Relaxed structures: Ga2AsSb

Films of Ga2AsSb with (11-20) faces were cut to different thicknesses. Each has the bulk's composition, and bare surfaces. Indices refer to the conventional cell of the ordered crystal (R3m). On the cubic axes of the simpler crystal in which As and Sb aren't told apart, (11-20) is of the type {110}. The in-plane lattice was held at the bulk's, and all atoms relaxed.

The (11-20) surface of Ga2AsSb (R3m), 4.2 Å film, relaxed in PBE (GPAW):
8
Lattice="7.3466 0 0 -2.4473 6.9245 0 0 0 15.1201" pbc="T T F"
Sb 5.94 0.998 6.098
As 1.033 4.46 6.372
Ga -0.988 3.356 7.287
Ga 1.364 6.766 7.252
Ga -2.211 6.818 7.833
Ga 2.588 3.304 7.868
As 2.257 0.998 8.749
Sb 4.717 4.46 9.023

The (11-20) surface of Ga2AsSb (R3m), 6.4 Å film, relaxed in PBE (GPAW):
12
Lattice="7.3466 0 0 -2.4473 6.9245 0 0 0 17.2402" pbc="T T F"
Sb 6.156 0.813 6.152
As 1.246 4.34 6.363
Ga -0.967 3.361 6.862
Ga 1.342 6.761 6.966
Ga 7.178 0.225 8.62
As 2.265 1 8.62
Ga 2.14 3.585 8.62
Sb 4.71 4.454 8.62
Ga 1.342 6.761 10.274
Ga -0.967 3.361 10.378
As 1.246 4.34 10.877
Sb 6.156 0.813 11.088

The (11-20) surface of Ga2AsSb (R3m), 8.5 Å film, relaxed in PBE (GPAW):
16
Lattice="7.3466 0 0 -2.4473 6.9245 0 0 0 19.3603" pbc="T T F"
Sb 6.136 0.827 6.048
As 1.252 4.332 6.415
Ga -0.931 3.303 6.971
Ga 1.416 6.742 7.069
Ga 7.29 0.146 8.394
Ga 2.235 3.515 8.579
As 2.317 0.955 8.662
Sb 4.78 4.416 8.721
Sb 6.004 0.954 10.639
As 1.094 4.417 10.698
Ga 3.458 0.053 10.781
Ga 6.066 3.608 10.966
Ga 2.639 3.279 12.291
Ga -2.155 6.766 12.389
As 2.475 0.87 12.946
Sb 4.912 4.289 13.312
